Relaxed structures: Cu2CdSnS2Se2

In Cu2CdSnS2Se2, every Sn atom was replaced by V, Zr or Hf. Each began in the structure of Cu2CdSnS2Se2, and the atoms and the lattice relaxed within its symmetry.

Cu2CdVS2Se2 (Fmm2), spin-polarized, relaxed in PBEsol:
{"group": "Fmm2", "cell": {"a": 7.855, "b": 7.866, "c": 10.608}, "sites": [["Cd", "4a", 0, 0, 0.7652], ["Cu", "8b", 0.25, 0.25, 0.4975], ["S", "8d", 0.2292, 0, 0.3955], ["Se", "8c", 0, 0.2252, 0.1275], ["V", "4a", 0, 0, 0.2724]]}

Cu2CdVS2Se2 (Fmm2), spin-polarized, relaxed in HISS:
{"group": "Fmm2", "cell": {"a": 7.986, "b": 7.991, "c": 10.715}, "sites": [["Cd", "4a", 0, 0, 0.2402], ["Cu", "8b", 0.25, 0.25, 0.0004], ["S", "8c", 0, 0.231, 0.6102], ["Se", "8d", 0.2234, 0, 0.868], ["V", "4a", 0, 0, 0.7237]]}

Cu2CdVS2Se2 (Fmm2), spin-polarized, relaxed in HSE06:
{"group": "Fmm2", "cell": {"a": 8.004, "b": 8.008, "c": 10.747}, "sites": [["Cd", "4a", 0, 0, 0.7595], ["Cu", "8b", 0.25, 0.25, 0.4991], ["S", "8d", 0.231, 0, 0.3908], ["Se", "8c", 0, 0.2227, 0.1314], ["V", "4a", 0, 0, 0.2765]]}

Cu2CdZrS2Se2 (Fmm2), relaxed in PBEsol:
{"group": "Fmm2", "cell": {"a": 7.938, "b": 8.048, "c": 11.062}, "sites": [["Cd", "4a", 0, 0, 0.2361], ["Cu", "8b", 0.25, 0.25, 0.002], ["S", "8c", 0, 0.2478, 0.5997], ["Se", "8d", 0.2379, 0, 0.8786], ["Zr", "4a", 0, 0, 0.7245]]}

Cu2CdZrS2Se2 (Fmm2), relaxed in HISS:
{"group": "Fmm2", "cell": {"a": 8.113, "b": 8.16, "c": 11.15}, "sites": [["Cd", "4a", 0, 0, 0.2345], ["Cu", "8b", 0.25, 0.25, 0.0008], ["S", "8c", 0, 0.2435, 0.6043], ["Se", "8d", 0.2398, 0, 0.874], ["Zr", "4a", 0, 0, 0.7284]]}

Cu2CdZrS2Se2 (Fmm2), relaxed in HSE06:
{"group": "Fmm2", "cell": {"a": 8.123, "b": 8.182, "c": 11.176}, "sites": [["Cd", "4a", 0, 0, 0.2348], ["Cu", "8b", 0.25, 0.25, 0.0012], ["S", "8c", 0, 0.2435, 0.6036], ["Se", "8d", 0.2388, 0, 0.8747], ["Zr", "4a", 0, 0, 0.7277]]}

Cu2CdHfS2Se2 (Fmm2), relaxed in r2SCAN:
{"group": "Fmm2", "cell": {"a": 8.063, "b": 8.108, "c": 11.075}, "sites": [["Cd", "4a", 0, 0, 0.2341], ["Cu", "8b", 0.25, 0.25, 0.0024], ["Hf", "4a", 0, 0, 0.7279], ["S", "8c", 0, 0.242, 0.6015], ["Se", "8d", 0.2382, 0, 0.8758]]}

Cu2CdHfS2Se2 (Fmm2), relaxed in PBEsol:
{"group": "Fmm2", "cell": {"a": 7.956, "b": 8.024, "c": 11.01}, "sites": [["Cd", "4a", 0, 0, 0.2353], ["Cu", "8b", 0.25, 0.25, 0.0023], ["Hf", "4a", 0, 0, 0.726], ["S", "8c", 0, 0.2448, 0.6003], ["Se", "8d", 0.2375, 0, 0.8774]]}

Cu2CdHfS2Se2 (Fmm2), relaxed in HISS:
{"group": "Fmm2", "cell": {"a": 8.118, "b": 8.135, "c": 11.131}, "sites": [["Cd", "4a", 0, 0, 0.2342], ["Cu", "8b", 0.25, 0.25, 0.0009], ["Hf", "4a", 0, 0, 0.7293], ["S", "8c", 0, 0.2415, 0.6049], ["Se", "8d", 0.2392, 0, 0.8731]]}

Cu2CdHfS2Se2 (Fmm2), relaxed in HSE06:
{"group": "Fmm2", "cell": {"a": 8.132, "b": 8.159, "c": 11.153}, "sites": [["Cd", "4a", 0, 0, 0.2344], ["Cu", "8b", 0.25, 0.25, 0.0012], ["Hf", "4a", 0, 0, 0.7287], ["S", "8c", 0, 0.2414, 0.6041], ["Se", "8d", 0.2384, 0, 0.8738]]}

Cu2CdVS2Se2 (Fmm2), held on the lattice of Cu2CdSnS2Se2, spin-polarized, relaxed in r2SCAN:
{"group": "Fmm2", "cell": {"a": 8.072, "b": 8.078, "c": 11.195}, "sites": [["Cd", "4a", 0, 0, 0.765], ["Cu", "8b", 0.25, 0.25, 0.4984], ["S", "8d", 0.2282, 0, 0.393], ["Se", "8c", 0, 0.2264, 0.13], ["V", "4a", 0, 0, 0.271]]}

Cu2CdVS2Se2 (Fmm2), held on the lattice of Cu2CdSnS2Se2, spin-polarized, relaxed in PBEsol:
{"group": "Fmm2", "cell": {"a": 8.0, "b": 8.002, "c": 11.138}, "sites": [["Cd", "4a", 0, 0, 0.2351], ["Cu", "8b", 0.25, 0.25, 0.0023], ["S", "8c", 0, 0.2269, 0.6064], ["Se", "8d", 0.2241, 0, 0.8704], ["V", "4a", 0, 0, 0.7282]]}

Cu2CdVS2Se2 (Fmm2), held on the lattice of Cu2CdSnS2Se2, spin-polarized, relaxed in HISS (doubtful: the run may have ended in a false, metastable or unconverged electronic or spin state):
{"group": "Fmm2", "cell": {"a": 8.059, "b": 8.11, "c": 11.174}, "sites": [["Cd", "4a", 0, 0, 0.7696], ["Cu", "8b", 0.25, 0.25, 0.4996], ["S", "8d", 0.2318, 0, 0.3915], ["Se", "8c", 0, 0.235, 0.1294], ["V", "4a", 0, 0, 0.268]]}

Cu2CdVS2Se2 (Fmm2), held on the lattice of Cu2CdSnS2Se2, spin-polarized, relaxed in HSE06:
{"group": "Fmm2", "cell": {"a": 8.1, "b": 8.14, "c": 11.225}, "sites": [["Cd", "4a", 0, 0, 0.7592], ["Cu", "8b", 0.25, 0.25, 0.4993], ["S", "8d", 0.2286, 0, 0.3884], ["Se", "8c", 0, 0.2223, 0.1344], ["V", "4a", 0, 0, 0.2752]]}
